Relaxed structures: Ba6Ag5Ga

In Ba6Ag5Ga, one Ag atom in 10 (site 3 of 3) was replaced by Zn or In. All runs used one cell of 24 atoms, in which the atoms and the lattice relaxed.

Ba6Ag5Ga (C2/m), relaxed in HSE06:
{"group": "C2/m", "cell": {"a": 10.155, "b": 17.503, "c": 5.819, "beta": 124.93}, "sites": [["Ag", "2c", 0, 0, 0.5], ["Ag", "4g", 0, 0.1675, 0], ["Ag", "4h", 0, 0.3335, 0.5], ["Ba", "4i", 0.2435, 0.5, 0.744], ["Ba", "8j", 0.2468, 0.3368, 0.2468], ["Ga", "2b", 0, 0.5, 0]]}

Zn substituting for Ag (site 3 of 3) in Ba6Ag5Ga (C2/m), 1 in 10, relaxed in r2SCAN:
24
Lattice="2.873 4.1169 8.6343 -2.873 -4.1169 8.6343 5.7477 -8.2351 0" pbc="T T T"
Ba 2.875 -6.155 2.832
Ba 2.876 -2.068 2.846
Ag 5.752 -8.222 2.906
Ag 2.874 -8.235 5.749
Ag 2.876 -4.091 5.735
Ba 5.756 -6.195 5.797
Ba 0.007 -2.043 5.795
Zn 2.873 0 5.817
Ba 2.872 -10.249 8.628
Ba 2.877 -6.22 8.628
Ag 0 -4.117 8.636
Ba 2.871 -2.038 8.637
Ga 0.035 0.002 8.605
Ga 5.712 -0.003 8.605
Ba 2.876 2.038 8.637
Ag 5.747 -4.118 8.655
Ag 2.874 -8.235 11.51
Ba 5.746 -6.197 11.466
Ag 2.869 -4.13 11.54
Ba -0.003 -2.049 11.48
Ag 2.873 0 11.49
Ba 2.865 -6.158 14.431
Ba 2.867 -2.074 14.429
Ag -0.002 -0.027 14.37

Zn substituting for Ag (site 3 of 3) in Ba6Ag5Ga (C2/m), 1 in 10, relaxed in PBEsol:
24
Lattice="2.8201 4.0161 8.4674 -2.8201 -4.0161 8.4674 5.6383 -8.0308 0" pbc="T T T"
Ba 2.821 -6.011 2.793
Ba 2.822 -2.012 2.797
Ag 0.007 0.01 2.858
Ag 2.821 -3.988 5.62
Ag 2.819 -8.031 5.664
Ba 5.641 -6.03 5.672
Ba 0 -2.003 5.669
Zn 2.82 0 5.713
Ga 0.035 0.001 8.442
Ga 5.605 0 8.442
Ba 2.815 -10.013 8.465
Ba 2.822 -6.05 8.465
Ag 0 -4.016 8.466
Ag 5.639 -4.015 8.484
Ba 2.818 -2.005 8.472
Ba 2.822 2.005 8.472
Ag 2.82 0 11.243
Ag 2.819 -8.031 11.267
Ba 5.636 -6.035 11.261
Ag 2.812 -4.025 11.325
Ba -0.003 -2.004 11.265
Ba 2.817 -6.016 14.14
Ba 2.819 -2.012 14.136
Ag -0.002 -0.027 14.088

Zn substituting for Ag (site 3 of 3) in Ba6Ag5Ga (C2/m), 1 in 10, relaxed in HSE06:
24
Lattice="2.9021 4.1768 8.7352 -2.9021 -4.1768 8.7352 5.8069 -8.3556 0" pbc="T T T"
Ag 5.813 -8.343 2.936
Ba 2.905 -6.238 2.85
Ba 2.906 -2.111 2.865
Ag 2.904 -8.355 5.818
Ag 2.907 -4.148 5.804
Ba 5.816 -6.295 5.878
Ba 0.008 -2.064 5.877
Zn 2.903 0 5.889
Ba 2.901 -10.385 8.729
Ba 2.908 -6.325 8.729
Ag 0.001 -4.177 8.738
Ba 2.901 -2.049 8.737
Ga 0.038 0.002 8.701
Ga 5.768 -0.003 8.701
Ba 2.905 2.048 8.737
Ag 5.806 -4.178 8.757
Ba 5.806 -6.296 11.586
Ba -0.003 -2.067 11.6
Ag 2.903 0 11.625
Ag 2.904 -8.355 11.651
Ag 2.898 -4.191 11.671
Ag -0.004 -0.03 14.539
Ba 2.894 -6.239 14.614
Ba 2.896 -2.114 14.613

In substituting for Ag (site 3 of 3) in Ba6Ag5Ga (C2/m), 1 in 10, relaxed in r2SCAN:
24
Lattice="2.8828 4.1369 8.6621 -2.8828 -4.1369 8.6621 5.7662 -8.2743 0" pbc="T T T"
Ba 2.889 -6.19 2.825
Ba 2.892 -2.102 2.83
Ag 0.027 0.035 2.961
Ag 2.883 -8.274 5.755
Ba 5.736 -6.195 5.799
Ag 2.886 -4.055 5.756
Ba -0.034 -2.079 5.812
In 2.883 0 5.836
Ga 0.06 0.01 8.595
Ga 5.706 -0.01 8.595
Ba 2.878 -10.291 8.657
Ba 2.888 -6.258 8.657
Ag 0 -4.137 8.674
Ag 5.766 -4.137 8.672
Ba 2.88 -2.094 8.727
Ba 2.886 2.093 8.727
Ag 2.883 -8.274 11.52
Ba 5.76 -6.221 11.487
Ba -0.009 -2.035 11.492
Ag 2.883 0 11.539
Ag 2.856 -4.173 11.623
Ag -0.003 -0.082 14.418
Ba 2.913 -6.217 14.461
Ba 2.917 -2.058 14.474

In substituting for Ag (site 3 of 3) in Ba6Ag5Ga (C2/m), 1 in 10, relaxed in PBEsol:
24
Lattice="2.8249 4.0409 8.4924 -2.8249 -4.0409 8.4924 5.6492 -8.0812 0" pbc="T T T"
Ba 2.828 -6.047 2.785
Ba 2.831 -2.046 2.775
Ag 5.674 -8.039 2.915
Ag 2.83 -3.935 5.639
Ag 2.824 -8.081 5.66
Ba 5.604 -6.034 5.671
Ba -0.047 -2.05 5.676
In 2.825 0 5.77
Ga 0.089 0.009 8.403
Ga 5.56 -0.009 8.403
Ba 2.819 -10.059 8.49
Ba 2.83 -6.104 8.49
Ag 0 -4.041 8.497
Ag 5.649 -4.041 8.507
Ba 2.822 -2.083 8.576
Ba 2.827 2.083 8.576
Ag 2.824 -8.081 11.289
Ba 5.646 -6.075 11.277
Ba -0.006 -1.995 11.267
Ag 2.825 0 11.281
Ag 2.8 -4.083 11.408
Ag -0.006 -0.106 14.131
Ba 2.87 -6.088 14.163
Ba 2.872 -1.99 14.168

In substituting for Ag (site 3 of 3) in Ba6Ag5Ga (C2/m), 1 in 10, relaxed in HSE06:
24
Lattice="2.9114 4.1923 8.7517 -2.9114 -4.1923 8.7517 5.8259 -8.3868 0" pbc="T T T"
Ba 2.92 -6.266 2.842
Ba 2.921 -2.13 2.864
Ag 0.029 0.033 2.985
Ag 2.914 -8.386 5.814
Ag 2.915 -4.126 5.815
Ba 5.813 -6.297 5.875
Ba -0.017 -2.088 5.887
In 2.912 -0.001 5.887
Ba 2.91 -10.422 8.743
Ba 2.918 -6.351 8.743
Ga 0.054 0.007 8.695
Ga 5.77 -0.008 8.695
Ag 0.001 -4.193 8.766
Ag 5.825 -4.194 8.765
Ba 2.91 -2.093 8.797
Ba 2.914 2.092 8.797
Ag 2.914 -8.386 11.638
Ba 5.819 -6.314 11.594
Ba -0.008 -2.063 11.616
Ag 2.884 -4.226 11.736
Ag 2.912 -0.001 11.656
Ba 2.926 -6.283 14.627
Ba 2.93 -2.105 14.639
Ag -0.002 -0.068 14.566
